Mn2HgSeTe2 (Cm)

This crystal was built from Cd2HgSeTe2 (Cm; itself made from CdTe by substitution) by replacing Cd by Mn.

Method
Our DFT code relaxed the cell in HSE06, with our DFT code's soft PAW datasets, plane waves to 420 eV, Gaussian smearing of 0.1 eV, and energies, forces and stresses corrected to twice the k-points along each axis by r2SCAN's change. A copy was also relaxed with r2SCAN (our DFT code) and the machine-learned potential MACE-MPA-0.

Computing times, on virtual CPUs of a shared AMD EPYC server
Method | k-points | One run
HSE06 (our DFT code) | 4×4×3 | 2.1 min on 2 CPUs
r2SCAN (our DFT code) | 10×10×7 | 2.1 min on 12 CPUs
r2SCAN+rVV10 (our DFT code) | 10×10×7 | 2.3 min on 4 CPUs
HSE12s (our DFT code) | 4×4×3 | 2.3 min on 2 CPUs
MACE-MPA-0 | n/a | under 1 s on 1 CPU
One run is the wall time to compute the 6-atom cell from scratch, at fixed geometry with those k-points, plus any analysis of its bands, orbitals and charges, which differs between methods. Semilocal runs correct the energies, forces and stresses of HSE06 (our DFT code) and HSE12s (our DFT code) for a coarse k-mesh, and a single run's time leaves them out.

Spin-orbit coupling is left out of the properties listed below, though the crystal holds Hg and Te. The formation energy's elemental references include antiferromagnetic fcc Mn. The HSE06 k-mesh is coarse, which can put its gap about 0.05 eV off. Bulk Mn2HgSeTe2 was computed with parallel spins. At its relaxed geometry under PBEsol, the lower of two antiparallel starts ends about 175 meV per magnetic atom lower, so the moment, gap and stability given are not the ground state's.

Structure
{"space_group": "Cm (No. 8)", "abc_angstrom": [14.76, 4.484, 6.273], "angles": [90, 115.11, 90], "sites": [["Se", "2a", 0.1706, 0, 0.9095], ["Mn", "2a", 0.6692, 0, 0.6969], ["Mn", "2a", 0.3236, 0, 0.3095], ["Te", "2a", 0.503, 0, 0.2662], ["Te", "2a", 0.8283, 0, 0.5713], ["Hg", "2a", 0.0053, 0, 0.9966]]}

Properties
Property | HSE06 | r2SCAN | MACE-MPA-0
Band gap (eV) | 1.05 | 0.48 | n/a
Formation energy (eV/atom) | −0.642 | −0.521 | −0.245
Spin moment per atom (μB) | 1.67 | 1.67 | n/a
Volume per atom (Å³) | 31.33 | 30.89 | 31.85

PBEsol in our DFT code disagrees on the band gap, giving 0.00 eV. AM05 in the program VASP disagrees on the band gap, giving 0.06 eV.

Stability
At 0 K, HSE06 finds no imaginary vibration at the zone centre.